HfMoPt4 (Pmmm)

This crystal was modelled from NbMoPt4 (Pmmm) by replacing Nb by Hf.

Method
Structure relaxed by r2SCAN in a DFT program. Relaxed separately: the hybrid HISS, PBEsol and the machine-learned potential PET-MAD-S 1.6.

Computing times, on virtual CPUs of a shared AMD EPYC server
Method | k-points | One run
r2SCAN | 14×10×5 | 92 s on 1 CPU
PBEsol | 14×10×5 | 64 s on 1 CPU
HISS | 11×8×4 | 58 s on 6 CPUs
PET-MAD-S 1.6 | n/a | under 1 s on 1 CPU
One run is the wall time to compute the 6-atom cell from scratch, at fixed geometry with those k-points, plus any analysis of its bands, orbitals and charges, which differs between methods.

HISS tends to make a metal's bands too wide and its moments too large, so a GGA is often nearer to measurement. HISS is a doubly range-separated hybrid on PBE, with exact exchange only at middle range. The density of states is a broadened average over interpolated bands, and can be 20% or more from the value at the Fermi level itself.

Structure
The crystal is orthorhombic (Pmmm). Its primitive cell in extended XYZ format, in Å:
6
Lattice="2.8864 0 0 0 3.8702 0 0 0 8.5507" pbc="T T T"
Hf 0 0 0
Mo 1.443 1.935 4.275
Pt 0 0 2.92
Pt 0 0 5.631
Pt 1.443 1.935 1.442
Pt 1.443 1.935 7.109

Properties
Property | r2SCAN | HISS | PBEsol | PET-MAD-S 1.6
Formation energy (eV/atom) | −0.709 | n/a | −0.683 | −0.709
Volume per atom (Å³) | 15.92 | 15.65 | 15.64 | 15.95
Bulk modulus (GPa) | n/a | n/a | 262 | 216
Density of states at E_F (states/eV per atom) | 0.51 | 0.37 | 0.56 | n/a
Shear modulus (GPa) | n/a | n/a | 113 | 101
Debye temperature from elasticity (K) | n/a | n/a | 328 | 310
Highest phonon at Γ (cm⁻¹) | 193 | n/a | 196 | 185

It has no band gap in r2SCAN, and the states at the Fermi level are mainly Pt d and Mo d. It has none in HISS either.

Stability
At 0 K, r2SCAN finds no imaginary vibration at the zone centre, though PET-MAD-S 1.6 finds it unstable, with imaginary vibration in a supercell of 48 atoms (down to 109i cm⁻¹).